Relaxed structures: ZrOS

In ZrOS, one S atom in 8 was replaced by N, Cl or Sb. All runs used one cell of 24 atoms, in which the atoms and the lattice relaxed.

N substituting for S in ZrOS (P213), 1 in 8, spin-polarized, relaxed in PBEsol (Quantum ESPRESSO):
24
Lattice="5.7542 -0.0738 5.706 0.0346 5.4851 5.5975 0.0284 -5.6375 5.752" pbc="T T T"
O 0.894 -0.985 1.888
Zr 2.421 -0.456 3.225
S 0.943 -1.923 4.728
O 2.016 0.882 4.768
Zr 0.463 0.326 6.033
Zr 0.49 -5.401 6.063
S 3.828 -1.005 6.703
O 0.949 -0.997 7.512
S 1.98 -3.844 7.648
S 1.95 1.757 7.573
Zr 5.291 -2.475 8.236
Zr 2.388 -0.576 8.95
O 3.749 3.513 9.402
O 3.671 -2.128 9.545
S 4.852 0.769 9.489
N 0.786 -1.519 10.063
O 2.049 0.767 10.458
Zr 3.354 2.25 10.971
Zr 3.482 -3.406 11.167
O 4.939 1.785 12.238
O 5.03 -3.856 12.352
S 3.892 -1.114 12.369
Zr 5.462 -2.505 14.009
S 4.883 0.63 15.108

Cl substituting for S in ZrOS (P213), 1 in 8, relaxed in PBEsol (Quantum ESPRESSO):
{"group": "R3", "cell": {"a": 8.053, "c": 19.583}, "sites": [["Cl", "3a", 0, 0, 0.3319], ["O", "3a", 0, 0, 0.1744], ["O", "3a", 0, 0, 0.6733], ["O", "9b", 0.0364, 0.2625, 0.4404], ["O", "9b", 0.0438, 0.2731, 0.9426], ["S", "3a", 0, 0, 0.8326], ["S", "9b", 0.1087, 0.7206, 0.7221], ["S", "9b", 0.1096, 0.7222, 0.2236], ["Zr", "3a", 0, 0, 0.471], ["Zr", "3a", 0, 0, 0.9646], ["Zr", "9b", 0.1177, 0.3798, 0.8438], ["Zr", "9b", 0.12, 0.3867, 0.3449]]}

Sb substituting for S in ZrOS (P213), 1 in 8, relaxed in PBEsol (Quantum ESPRESSO):
{"group": "R3", "cell": {"a": 8.166, "c": 19.441}, "sites": [["O", "3a", 0, 0, 0.1706], ["O", "3a", 0, 0, 0.6717], ["O", "9b", 0.026, 0.2569, 0.9417], ["O", "9b", 0.0373, 0.2663, 0.4435], ["S", "3a", 0, 0, 0.8317], ["S", "9b", 0.1057, 0.7185, 0.7241], ["S", "9b", 0.1126, 0.7256, 0.2237], ["Sb", "3a", 0, 0, 0.3173], ["Zr", "3a", 0, 0, 0.4675], ["Zr", "3a", 0, 0, 0.9653], ["Zr", "9b", 0.118, 0.3925, 0.3464], ["Zr", "9b", 0.1192, 0.3811, 0.8459]]}
